Computed properties of KAl2F7 (Cmmm)

This crystal was modelled from KSc2F7 (Cmmm) by replacing Sc by Al.

r2SCAN: meta-GGA DFT (our DFT code), gave the structure
HSE06: hybrid DFT (Quantum ESPRESSO), at the r2SCAN geometry
PBEsol: plane-wave DFT (our DFT code), relaxed for itself

Computing times, on virtual CPUs of a shared Intel Xeon server
Method | k-points | One run
r2SCAN (our DFT code) | 5×5×6 | 61 s on 1 CPU
PBEsol (our DFT code) | 5×5×6 | 30 s on 1 CPU
r2SCAN+D3(BJ)-ATM (our DFT code) | 5×5×6 | 1.8 min on 1 CPU
HSE06 (Quantum ESPRESSO) | 3×3×4 | not given
DD-r2SCANH+SOC (our DFT code) | 3×3×4 | 3.4 min on 2 CPUs
HSE06+BSE (VASP) | 3×3×5 | not given
One run is the wall time to compute the 10-atom cell from scratch, at fixed geometry with those k-points, plus any analysis of its bands, orbitals and charges, which differs between methods. One run of DD-r2SCANH+SOC (our DFT code) leaves out the run for its permittivity. The time of a method with +BSE in its name includes its semilocal bands and screening, but not the run whose gap it borrows.

A machine-learned potential finds that this structure, once disturbed, distorts and gains at least 141 meV per atom.

Property | r2SCAN | HSE06 | PBEsol
Band gap (eV) | 7.57 | 8.84 | 6.45
Formation energy (eV/atom) | −3.586 | n/a | −3.310
Volume per atom (Å³) | 11.14 | n/a | 11.20
Harmonic-mean electron mass (m_e) | 0.530 | n/a | 0.519
Mean electronic permittivity | 2.05 | n/a | 2.15
Highest TO phonon at Γ (cm⁻¹) | 637 | n/a | 611

In r2SCAN the gap is direct; the valence edge is mainly F p; the conduction edge is mainly K s, F s and Al s. The hybrid DD-r2SCANH+SOC in our DFT code disagrees on the band gap, giving 12.93 eV. mBEEF in the program VASP has no result, as it relaxes the crystal to another structure. Excitons were added by the Bethe-Salpeter equation (HSE06+BSE, in VASP), on PBEsol bands moved rigidly to the gap of HSE06. In tests, such excitons' binding energies lay up to 35% above those of published calculations. The ions are held still. In a polar crystal their screening weakens the real binding, at times severalfold if it is well under 1 eV. The equation's k-mesh and limited bands can put its refractive index 5% off, or 10% near the absorption edge. HSE06's gap is often 1 to 3 eV too narrow in a wide-gap crystal, and about 1 eV in a thin film, which puts the excitons too low by as much, and an index up to 15% too high. In HSE06+BSE, the lowest direct exciton's binding energy is 1.61 eV, the lowest bright exciton's energy is 7.23 eV and the mean refractive index at 589 nm is 1.49. The binding energy counts from the smallest direct gap, and that exciton is bright.

At 0 K, r2SCAN finds it unstable, with imaginary vibration at the zone centre (down to 93i cm⁻¹), though local-orbital PBEsol in the program SIESTA finds no imaginary vibration at the zone centre.

data_KAl2F7
_symmetry_space_group_name_H-M 'Cmmm'
_symmetry_Int_Tables_number 65
_cell_length_a 5.935
_cell_length_b 10.404
_cell_length_c 3.608
_cell_angle_alpha 90
_cell_angle_beta 90
_cell_angle_gamma 90
loop_
_atom_site_label
_atom_site_fract_x
_atom_site_fract_y
_atom_site_fract_z
F1 0 0.5 0.5
F2 0 0.3052 0
F3 0.1966 0.1487 0.5
K1 0 0 0
Al1 0 0.3173 0.5

K has 8 F at 2.65 Å; Al has 7 F at 1.81 to 2.11 Å.